Relaxed structures: SnO2

Films of SnO2 with (0001) faces were cut to different thicknesses. Each has the bulk's composition, and bare surfaces. The in-plane lattice was held at the bulk's, and all atoms relaxed.

The (0001) surface of SnO2 (P3121), 6.3 Å film, relaxed in PBEsol (Quantum ESPRESSO):
9
Lattice="5.2287 0 0 -2.6143 4.5281 0 0 0 18.1404" pbc="T T F"
O 1.388 4.173 7.486
O 1.327 1.237 7.955
O -1.47 3.095 8.164
Sn -0.756 1.314 8.368
Sn 1.709 2.961 9.07
Sn 1.516 0.002 9.772
O 3.415 0.274 9.976
O 0.408 1.768 10.185
O 2.92 3.289 10.654

The (0001) surface of SnO2 (P3121), 8.3 Å film, relaxed in PBEsol (Quantum ESPRESSO):
12
Lattice="5.2287 0 0 -2.6143 4.5281 0 0 0 20.2259" pbc="T T F"
O 0.406 3.902 7.055
Sn 3.475 1.072 7.83
O 0.19 1.212 7.822
O 2.824 2.794 8.391
Sn 0.861 2.805 8.746
O 3.156 0.093 9.654
O 0.955 1.841 10.572
Sn 2.369 0.657 11.48
O -1.218 3.479 11.835
O 4.084 0.441 12.404
Sn -0.052 2.055 12.396
O 1.646 1.6 13.17

The (0001) surface of SnO2 (P3121), 10.4 Å film, relaxed in PBEsol (Quantum ESPRESSO):
15
Lattice="5.2287 0 0 -2.6143 4.5281 0 0 0 22.3114" pbc="T T F"
O 0.859 3.341 7.057
Sn 3.94 0.526 7.794
O 0.656 0.633 7.829
O 3.28 2.253 8.319
Sn 1.322 2.247 8.747
O 0.956 4.092 9.636
O 1.279 1.516 10.613
Sn 2.352 0 11.156
O -1.335 3.012 11.698
O 3.57 0.436 12.675
Sn -1.293 2.282 13.565
O 0.666 2.276 13.992
O -1.958 3.895 14.482
Sn 1.325 4.002 14.517
O 3.474 1.188 15.255
